Relaxed structures: Ga10Al2SiAs11

A second Si atom was put on As sites at different distances from the first, in Si-doped Ga5AlAs6. All runs used one cell of 24 atoms, in which the atoms and the lattice relaxed.

Ga10Al2SiAs11 (R3), relaxed in PBE:
{"group": "R3", "cell": {"a": 6.986, "c": 40.2}, "sites": [["Al", "3a", 0, 0, 0.166], ["Al", "3a", 0, 0, 0.6666], ["As", "3a", 0, 0, 0.2708], ["As", "3a", 0, 0, 0.4375], ["As", "3a", 0, 0, 0.6047], ["As", "3a", 0, 0, 0.7707], ["As", "3a", 0, 0, 0.9381], ["As", "9b", 0.0004, 0.6667, 0.8546], ["As", "9b", 0.0017, 0.6681, 0.3546], ["Ga", "3a", 0, 0, 0.0002], ["Ga", "3a", 0, 0, 0.3329], ["Ga", "3a", 0, 0, 0.4996], ["Ga", "3a", 0, 0, 0.8328], ["Ga", "9b", 0.0003, 0.677, 0.0834], ["Ga", "9b", 0.0014, 0.6681, 0.5831], ["Si", "3a", 0, 0, 0.1053]]}

Ga5AlSiAs5 (R3), close pair, relaxed in PBE:
{"group": "R3", "cell": {"a": 6.955, "c": 40.411}, "sites": [["Al", "3a", 0, 0, 0.3337], ["Al", "3a", 0, 0, 0.8336], ["As", "3a", 0, 0, 0.0618], ["As", "3a", 0, 0, 0.2292], ["As", "3a", 0, 0, 0.3952], ["As", "3a", 0, 0, 0.7289], ["As", "9b", 0, 0.6678, 0.4784], ["As", "9b", 0.0005, 0.6681, 0.312], ["Ga", "3a", 0, 0, 0.0001], ["Ga", "3a", 0, 0, 0.1671], ["Ga", "3a", 0, 0, 0.5016], ["Ga", "3a", 0, 0, 0.6672], ["Ga", "9b", 0.0005, 0.6658, 0.7504], ["Ga", "9b", 0.0098, 0.6752, 0.5838], ["Si", "3a", 0, 0, 0.5614], ["Si", "3a", 0, 0, 0.8944]]}

Ga5AlSiAs5 (R3), middle pair, relaxed in PBE:
{"group": "R3", "cell": {"a": 6.977, "c": 40.176}, "sites": [["Al", "3a", 0, 0, 0.1663], ["Al", "3a", 0, 0, 0.6666], ["As", "3a", 0, 0, 0.4373], ["As", "3a", 0, 0, 0.6045], ["As", "3a", 0, 0, 0.7706], ["As", "3a", 0, 0, 0.9377], ["As", "9b", 0, 0.6661, 0.1881], ["As", "9b", 0.0012, 0.6692, 0.3546], ["Ga", "3a", 0, 0, 0.3314], ["Ga", "3a", 0, 0, 0.4995], ["Ga", "3a", 0, 0, 0.8328], ["Ga", "3a", 0, 0, 0], ["Ga", "9b", 0.0002, 0.674, 0.2502], ["Ga", "9b", 0.0101, 0.6667, 0.7501], ["Si", "3a", 0, 0, 0.1052], ["Si", "3a", 0, 0, 0.2712]]}

Ga5AlSiAs5 (R3), far pair, relaxed in PBE:
{"group": "R3", "cell": {"a": 6.977, "c": 20.106}, "sites": [["Al", "3a", 0, 0, 0.6677], ["As", "3a", 0, 0, 0.1249], ["As", "3a", 0, 0, 0.4591], ["As", "9b", 0.0012, 0.3333, 0.2906], ["Ga", "3a", 0, 0, 0.0005], ["Ga", "3a", 0, 0, 0.3348], ["Ga", "9b", 0.0013, 0.3241, 0.8331], ["Si", "3a", 0, 0, 0.7898]]}
